Relaxed structures: Ca3La3AlGa2Si3

In Ca3La3AlGa2Si3, every Ca atom was replaced by Mg, Sr or Ba. Each began in the structure of Ca3La3AlGa2Si3, and the atoms and the lattice relaxed within its symmetry.

Ca3La3AlGa2Si3 (C2), relaxed in r2SCAN+SOC:
{"group": "C2", "cell": {"a": 9.395, "b": 11.214, "c": 6.144, "beta": 102.79}, "sites": [["Al", "2b", 0, 0.595, 0.5], ["Ca", "2a", 0, 0.6665, 0], ["Ca", "4c", 0.164, 0.1661, 0.3319], ["Ga", "4c", 0.1678, 0.0984, 0.8339], ["La", "2b", 0, 0.8919, 0.5], ["La", "4c", 0.1686, 0.3881, 0.8345], ["Si", "2a", 0, 0.961, 0], ["Si", "4c", 0.1664, 0.4593, 0.3323]]}

Ca3La3AlGa2Si3 (C2), relaxed in HSEsol:
{"group": "C2", "cell": {"a": 9.312, "b": 11.146, "c": 6.085, "beta": 102.94}, "sites": [["Al", "2b", 0, 0.595, 0.5], ["Ca", "2a", 0, 0.6679, 0], ["Ca", "4c", 0.1641, 0.1674, 0.332], ["Ga", "4c", 0.1679, 0.0978, 0.8342], ["La", "2b", 0, 0.8916, 0.5], ["La", "4c", 0.1684, 0.3877, 0.8345], ["Si", "2a", 0, 0.9606, 0], ["Si", "4c", 0.1664, 0.4588, 0.3323]]}

Mg3La3AlGa2Si3 (C2), relaxed in PBEsol:
{"group": "C2", "cell": {"a": 9.005, "b": 10.875, "c": 5.802, "beta": 105.1}, "sites": [["Al", "2b", 0, 0.6033, 0.5], ["Ga", "4c", 0.1679, 0.1052, 0.8344], ["La", "2b", 0, 0.8861, 0.5], ["La", "4c", 0.1682, 0.3823, 0.8333], ["Mg", "2a", 0, 0.6652, 0], ["Mg", "4c", 0.1644, 0.1649, 0.3332], ["Si", "2a", 0, 0.9609, 0], ["Si", "4c", 0.1659, 0.459, 0.3316]]}

Mg3La3AlGa2Si3 (C2), relaxed in r2SCAN+SOC:
{"group": "C2", "cell": {"a": 9.073, "b": 11.108, "c": 5.841, "beta": 105.3}, "sites": [["Al", "2b", 0, 0.6048, 0.5], ["Ga", "4c", 0.1673, 0.107, 0.8349], ["La", "2b", 0, 0.8858, 0.5], ["La", "4c", 0.1681, 0.3823, 0.8333], ["Mg", "2a", 0, 0.658, 0], ["Mg", "4c", 0.1646, 0.1579, 0.3336], ["Si", "2a", 0, 0.9657, 0], ["Si", "4c", 0.1661, 0.4648, 0.3319]]}

Mg3La3AlGa2Si3 (C2), relaxed in HSEsol:
{"group": "C2", "cell": {"a": 9.02, "b": 10.904, "c": 5.814, "beta": 105.04}, "sites": [["Al", "2b", 0, 0.6032, 0.5], ["Ga", "4c", 0.1677, 0.1049, 0.8349], ["La", "2b", 0, 0.8863, 0.5], ["La", "4c", 0.168, 0.3825, 0.8334], ["Mg", "2a", 0, 0.6639, 0], ["Mg", "4c", 0.1647, 0.1636, 0.3332], ["Si", "2a", 0, 0.9617, 0], ["Si", "4c", 0.1659, 0.4605, 0.3319]]}

Mg3La3AlGa2Si3 (C2), relaxed in HSE06:
{"group": "C2", "cell": {"a": 9.08, "b": 11.019, "c": 5.851, "beta": 105.07}, "sites": [["Al", "2b", 0, 0.6034, 0.5], ["Ga", "4c", 0.1672, 0.1057, 0.8346], ["La", "2b", 0, 0.8859, 0.5], ["La", "4c", 0.1679, 0.3827, 0.8336], ["Mg", "2a", 0, 0.6626, 0], ["Mg", "4c", 0.1654, 0.1623, 0.3334], ["Si", "2a", 0, 0.9619, 0], ["Si", "4c", 0.166, 0.4614, 0.3323]]}

Sr3La3AlGa2Si3 (C2), relaxed in PBEsol:
{"group": "C2", "cell": {"a": 9.427, "b": 11.509, "c": 6.16, "beta": 102.95}, "sites": [["Al", "2b", 0, 0.5887, 0.5], ["Ga", "4c", 0.1684, 0.0917, 0.8352], ["La", "2b", 0, 0.8933, 0.5], ["La", "4c", 0.1687, 0.3895, 0.8349], ["Si", "2a", 0, 0.9599, 0], ["Si", "4c", 0.1664, 0.4582, 0.332], ["Sr", "2a", 0, 0.6733, 0], ["Sr", "4c", 0.1639, 0.1721, 0.3325]]}

Sr3La3AlGa2Si3 (C2), relaxed in r2SCAN+SOC:
{"group": "C2", "cell": {"a": 9.579, "b": 11.553, "c": 6.282, "beta": 102.31}, "sites": [["Al", "2b", 0, 0.5876, 0.5], ["Ga", "4c", 0.1677, 0.0915, 0.834], ["La", "2b", 0, 0.896, 0.5], ["La", "4c", 0.1687, 0.3926, 0.8353], ["Si", "2a", 0, 0.9598, 0], ["Si", "4c", 0.1666, 0.4584, 0.3325], ["Sr", "2a", 0, 0.6705, 0], ["Sr", "4c", 0.1641, 0.1698, 0.3319]]}

Sr3La3AlGa2Si3 (C2), relaxed in HSEsol:
{"group": "C2", "cell": {"a": 9.481, "b": 11.479, "c": 6.213, "beta": 102.45}, "sites": [["Al", "2b", 0, 0.5881, 0.5], ["Ga", "4c", 0.168, 0.091, 0.8345], ["La", "2b", 0, 0.8957, 0.5], ["La", "4c", 0.1686, 0.392, 0.8352], ["Si", "2a", 0, 0.9597, 0], ["Si", "4c", 0.1665, 0.4582, 0.3324], ["Sr", "2a", 0, 0.6714, 0], ["Sr", "4c", 0.1642, 0.1705, 0.3322]]}

Sr3La3AlGa2Si3 (C2), relaxed in HSE06:
{"group": "C2", "cell": {"a": 9.567, "b": 11.582, "c": 6.274, "beta": 102.32}, "sites": [["Al", "2b", 0, 0.5875, 0.5], ["Ga", "4c", 0.1677, 0.0909, 0.8341], ["La", "2b", 0, 0.8963, 0.5], ["La", "4c", 0.1685, 0.3932, 0.8353], ["Si", "2a", 0, 0.959, 0], ["Si", "4c", 0.1664, 0.4579, 0.3328], ["Sr", "2a", 0, 0.6709, 0], ["Sr", "4c", 0.1646, 0.1703, 0.3323]]}

Ba3La3AlGa2Si3 (C2), relaxed in PBEsol:
{"group": "C2", "cell": {"a": 9.441, "b": 12.122, "c": 6.176, "beta": 102.68}, "sites": [["Al", "2b", 0, 0.5805, 0.5], ["Ba", "2a", 0, 0.6801, 0], ["Ba", "4c", 0.1623, 0.1779, 0.3325], ["Ga", "4c", 0.1694, 0.0807, 0.8366], ["La", "2b", 0, 0.8962, 0.5], ["La", "4c", 0.168, 0.3946, 0.8345], ["Si", "2a", 0, 0.9591, 0], ["Si", "4c", 0.166, 0.4579, 0.3322]]}

Ba3La3AlGa2Si3 (C2), relaxed in r2SCAN+SOC:
{"group": "C2", "cell": {"a": 9.626, "b": 12.292, "c": 6.325, "beta": 101.99}, "sites": [["Al", "2b", 0, 0.5779, 0.5], ["Ba", "2a", 0, 0.6768, 0], ["Ba", "4c", 0.1627, 0.1752, 0.3315], ["Ga", "4c", 0.1685, 0.0787, 0.8348], ["La", "2b", 0, 0.9017, 0.5], ["La", "4c", 0.1682, 0.4004, 0.835], ["Si", "2a", 0, 0.9584, 0], ["Si", "4c", 0.1661, 0.4576, 0.3328]]}

Ba3La3AlGa2Si3 (C2), relaxed in HSEsol:
{"group": "C2", "cell": {"a": 9.522, "b": 12.152, "c": 6.252, "beta": 102.12}, "sites": [["Al", "2b", 0, 0.5793, 0.5], ["Ba", "2a", 0, 0.6773, 0], ["Ba", "4c", 0.1627, 0.1754, 0.332], ["Ga", "4c", 0.169, 0.0793, 0.8357], ["La", "2b", 0, 0.9004, 0.5], ["La", "4c", 0.1682, 0.3987, 0.8347], ["Si", "2a", 0, 0.9588, 0], ["Si", "4c", 0.1659, 0.4578, 0.3325]]}

Ba3La3AlGa2Si3 (C2), relaxed in HSE06:
{"group": "C2", "cell": {"a": 9.62, "b": 12.323, "c": 6.318, "beta": 102.09}, "sites": [["Al", "2b", 0, 0.5779, 0.5], ["Ba", "2a", 0, 0.6763, 0], ["Ba", "4c", 0.1634, 0.1749, 0.3319], ["Ga", "4c", 0.1684, 0.0787, 0.8348], ["La", "2b", 0, 0.9022, 0.5], ["La", "4c", 0.1682, 0.401, 0.8349], ["Si", "2a", 0, 0.9579, 0], ["Si", "4c", 0.1659, 0.4574, 0.3332]]}

Ba3La3AlGa2Si3 (C2), held on the lattice of Ca3La3AlGa2Si3, relaxed in r2SCAN:
{"group": "C2", "cell": {"a": 9.395, "b": 11.218, "c": 6.143, "beta": 102.8}, "sites": [["Al", "2b", 0, 0.5842, 0.5], ["Ba", "2a", 0, 0.68, 0], ["Ba", "4c", 0.163, 0.1782, 0.3354], ["Ga", "4c", 0.1691, 0.0863, 0.8383], ["La", "2b", 0, 0.8902, 0.5], ["La", "4c", 0.1681, 0.3863, 0.8344], ["Si", "2a", 0, 0.9617, 0], ["Si", "4c", 0.1667, 0.4603, 0.3309]]}

Ba3La3AlGa2Si3 (C2), held on the lattice of Ca3La3AlGa2Si3, relaxed in PBEsol:
{"group": "C2", "cell": {"a": 9.27, "b": 11.149, "c": 6.044, "beta": 103.29}, "sites": [["Al", "2b", 0, 0.586, 0.5], ["Ba", "2a", 0, 0.6827, 0], ["Ba", "4c", 0.1622, 0.1801, 0.3367], ["Ga", "4c", 0.1699, 0.0873, 0.8403], ["La", "2b", 0, 0.8869, 0.5], ["La", "4c", 0.168, 0.3827, 0.8339], ["Si", "2a", 0, 0.9619, 0], ["Si", "4c", 0.1665, 0.4602, 0.3303]]}

Ba3La3AlGa2Si3 (C2), held on the lattice of Ca3La3AlGa2Si3, relaxed in r2SCAN+SOC:
{"group": "C2", "cell": {"a": 9.395, "b": 11.214, "c": 6.144, "beta": 102.79}, "sites": [["Al", "2b", 0, 0.5842, 0.5], ["Ba", "2a", 0, 0.68, 0], ["Ba", "4c", 0.163, 0.1781, 0.3353], ["Ga", "4c", 0.169, 0.0863, 0.8381], ["La", "2b", 0, 0.8903, 0.5], ["La", "4c", 0.1681, 0.3864, 0.8345], ["Si", "2a", 0, 0.9616, 0], ["Si", "4c", 0.1667, 0.4602, 0.331]]}

Ba3La3AlGa2Si3 (C2), held on the lattice of Ca3La3AlGa2Si3, relaxed in HSEsol:
{"group": "C2", "cell": {"a": 9.312, "b": 11.145, "c": 6.085, "beta": 102.94}, "sites": [["Al", "2b", 0, 0.5852, 0.5], ["Ba", "2a", 0, 0.6806, 0], ["Ba", "4c", 0.1627, 0.1782, 0.3357], ["Ga", "4c", 0.1698, 0.0864, 0.8393], ["La", "2b", 0, 0.8902, 0.5], ["La", "4c", 0.1681, 0.3854, 0.8344], ["Si", "2a", 0, 0.9618, 0], ["Si", "4c", 0.1662, 0.4602, 0.3307]]}

Ba3La3AlGa2Si3 (C2), held on the lattice of Ca3La3AlGa2Si3, relaxed in HSE06:
{"group": "C2", "cell": {"a": 9.39, "b": 11.235, "c": 6.14, "beta": 102.82}, "sites": [["Al", "2b", 0, 0.5848, 0.5], ["Ba", "2a", 0, 0.6792, 0], ["Ba", "4c", 0.1635, 0.1774, 0.3349], ["Ga", "4c", 0.1692, 0.0864, 0.8379], ["La", "2b", 0, 0.8915, 0.5], ["La", "4c", 0.1681, 0.3874, 0.8347], ["Si", "2a", 0, 0.9609, 0], ["Si", "4c", 0.1661, 0.4597, 0.3315]]}
